Crystal record: CaZrPd4P4 (C2/m)

This crystal was built from CaHfPd4P4 (C2/m; itself made from EuPd2As2 by substitution) by replacing Hf by Zr.

How was it computed?
The geometry is from r2SCAN (VASP, 450 eV cutoff) under symmetry constraints. Values from the machine-learned potential SevenNet-0 follow a separate relaxation.

Computing times, on virtual CPUs of a shared server
Method | k-points | One run
r2SCAN (VASP) | 8×8×4 | 3.3 min on 4 CPUs
revTPSS (VASP) | 8×8×4 | 8.7 min on 2 CPUs
SevenNet-0 | n/a | under 1 s on 1 CPU
One run is the wall time to compute the 10-atom cell from scratch, at fixed geometry with those k-points, plus any analysis of its bands, orbitals and charges, which differs between methods.

The density of states is a broadened average over interpolated bands, and can be 20% or more from the value at the Fermi level itself. The formation energy's elemental references include orthorhombic P.

Where are the atoms?
data_CaZrPd4P4
_symmetry_space_group_name_H-M 'C2/m'
_symmetry_Int_Tables_number 12
_cell_length_a 10.698
_cell_length_b 4.007
_cell_length_c 8.087
_cell_angle_alpha 90
_cell_angle_beta 112.09
_cell_angle_gamma 90
loop_
_atom_site_label
_atom_site_fract_x
_atom_site_fract_y
_atom_site_fract_z
P1 0.1043 0 0.813
P2 0.1127 0 0.2984
Ca1 0 0.5 0.5
Pd1 0.2542 0 0.6297
Pd2 0.2557 0 0.1254
Zr1 0 0.5 0

What does the calculation predict?
Property | r2SCAN | SevenNet-0
Formation energy (eV/atom) | −0.823 | −0.782
Volume per atom (Å³) | 16.06 | 16.59
Bulk modulus (GPa) | n/a | 119
Density of states at E_F (states/eV per atom) | 0.31 | n/a

It has no band gap in r2SCAN, and the states at the Fermi level are mainly Pd d and Zr d.

What is known of its stability?
At 0 K, SevenNet-0 finds no imaginary vibration in a supercell of 80 atoms.